Relaxed structures: In2ZrF6

A uniaxial stress strained In2ZrF6 along [100]. Positive strain is tensile. Indices refer to the conventional cell of the ordered crystal (C2/m). The atoms and the rest of the lattice relaxed, so that the only stress is the imposed one.

In2ZrF6 (C2/m), relaxed in PBEsol:
{"group": "C2/m", "cell": {"a": 7.02, "b": 7.728, "c": 6.854, "beta": 112.53}, "sites": [["F", "4i", 0.2061, 0.5, 0.9915], ["F", "8j", 0.078, 0.1808, 0.2265], ["In", "4i", 0.1328, 0.5, 0.3282], ["Zr", "2a", 0, 0, 0]]}

In2ZrF6 (C2/m), relaxed in r2SCAN+SOC:
{"group": "C2/m", "cell": {"a": 6.876, "b": 7.635, "c": 7.086, "beta": 110.59}, "sites": [["F", "4i", 0.1962, 0.5, 0.9821], ["F", "8j", 0.0619, 0.1846, 0.2142], ["In", "4i", 0.1326, 0.5, 0.3188], ["Zr", "2a", 0, 0, 0]]}

In2ZrF6 (C2/m), -2% uniaxial strain along [100], relaxed in PBEsol:
{"group": "C2/m", "cell": {"a": 6.878, "b": 7.702, "c": 6.889, "beta": 111.81}, "sites": [["F", "4i", 0.1995, 0.5, 0.9875], ["F", "8j", 0.0733, 0.1812, 0.2244], ["In", "4i", 0.1367, 0.5, 0.3289], ["Zr", "2a", 0, 0, 0]]}

In2ZrF6 (C2/m), -2% uniaxial strain along [100], relaxed in r2SCAN+SOC:
{"group": "C2/m", "cell": {"a": 6.735, "b": 7.62, "c": 7.168, "beta": 110.63}, "sites": [["F", "4i", 0.1913, 0.5, 0.9826], ["F", "8j", 0.064, 0.1846, 0.2125], ["In", "4i", 0.1364, 0.5, 0.3192], ["Zr", "2a", 0, 0, 0]]}

In2ZrF6 (C2/m), -1% uniaxial strain along [100], relaxed in PBEsol:
{"group": "C2/m", "cell": {"a": 6.948, "b": 7.713, "c": 6.865, "beta": 112.03}, "sites": [["F", "4i", 0.2025, 0.5, 0.9888], ["F", "8j", 0.0745, 0.1811, 0.2254], ["In", "4i", 0.1348, 0.5, 0.3285], ["Zr", "2a", 0, 0, 0]]}

In2ZrF6 (C2/m), -1% uniaxial strain along [100], relaxed in r2SCAN+SOC:
{"group": "C2/m", "cell": {"a": 6.804, "b": 7.628, "c": 7.135, "beta": 110.67}, "sites": [["F", "4i", 0.1938, 0.5, 0.9827], ["F", "8j", 0.0635, 0.1845, 0.2132], ["In", "4i", 0.1346, 0.5, 0.3188], ["Zr", "2a", 0, 0, 0]]}

In2ZrF6 (C2/m), +1% uniaxial strain along [100], relaxed in PBEsol:
{"group": "C2/m", "cell": {"a": 7.09, "b": 7.739, "c": 6.832, "beta": 112.78}, "sites": [["F", "4i", 0.2092, 0.5, 0.9931], ["F", "8j", 0.0797, 0.1807, 0.2275], ["In", "4i", 0.1311, 0.5, 0.3279], ["Zr", "2a", 0, 0, 0]]}

In2ZrF6 (C2/m), +1% uniaxial strain along [100], relaxed in r2SCAN+SOC:
{"group": "C2/m", "cell": {"a": 6.944, "b": 7.644, "c": 7.06, "beta": 110.76}, "sites": [["F", "4i", 0.1987, 0.5, 0.9825], ["F", "8j", 0.0623, 0.1845, 0.215], ["In", "4i", 0.1314, 0.5, 0.3184], ["Zr", "2a", 0, 0, 0]]}

In2ZrF6 (C2/m), +2% uniaxial strain along [100], relaxed in r2SCAN:
{"group": "C2/m", "cell": {"a": 7.009, "b": 7.652, "c": 7.028, "beta": 110.87}, "sites": [["F", "4i", 0.2011, 0.5, 0.9822], ["F", "8j", 0.062, 0.1845, 0.216], ["In", "4i", 0.1303, 0.5, 0.3184], ["Zr", "2a", 0, 0, 0]]}

In2ZrF6 (C2/m), +2% uniaxial strain along [100], relaxed in PBEsol:
{"group": "C2/m", "cell": {"a": 7.159, "b": 7.753, "c": 6.803, "beta": 113.14}, "sites": [["F", "4i", 0.2125, 0.5, 0.995], ["F", "8j", 0.0819, 0.1804, 0.2291], ["In", "4i", 0.13, 0.5, 0.3282], ["Zr", "2a", 0, 0, 0]]}

In2ZrF6 (C2/m), +2% uniaxial strain along [100], relaxed in r2SCAN+SOC:
{"group": "C2/m", "cell": {"a": 7.012, "b": 7.651, "c": 7.014, "beta": 110.76}, "sites": [["F", "4i", 0.2011, 0.5, 0.9818], ["F", "8j", 0.0611, 0.1845, 0.2162], ["In", "4i", 0.1296, 0.5, 0.3186], ["Zr", "2a", 0, 0, 0]]}

In2ZrF6 (C2/m), +2% uniaxial strain along [100], other dimensions held, relaxed in r2SCAN:
{"group": "C2/m", "cell": {"a": 7.009, "b": 7.642, "c": 7.16, "beta": 111.5}, "sites": [["F", "4i", 0.2019, 0.5, 0.9858], ["F", "8j", 0.0676, 0.1845, 0.2133], ["In", "4i", 0.1306, 0.5, 0.3149], ["Zr", "2a", 0, 0, 0]]}

In2ZrF6 (C2/m), +2% uniaxial strain along [100], other dimensions held, relaxed in PBEsol:
{"group": "C2/m", "cell": {"a": 7.16, "b": 7.73, "c": 6.882, "beta": 113.05}, "sites": [["F", "4i", 0.2126, 0.5, 0.9956], ["F", "8j", 0.0819, 0.1809, 0.2263], ["In", "4i", 0.1277, 0.5, 0.3248], ["Zr", "2a", 0, 0, 0]]}

In2ZrF6 (C2/m), +2% uniaxial strain along [100], other dimensions held, relaxed in r2SCAN+SOC:
{"group": "C2/m", "cell": {"a": 7.012, "b": 7.636, "c": 7.114, "beta": 111.2}, "sites": [["F", "4i", 0.2017, 0.5, 0.9845], ["F", "8j", 0.0651, 0.1847, 0.2141], ["In", "4i", 0.13, 0.5, 0.3161], ["Zr", "2a", 0, 0, 0]]}
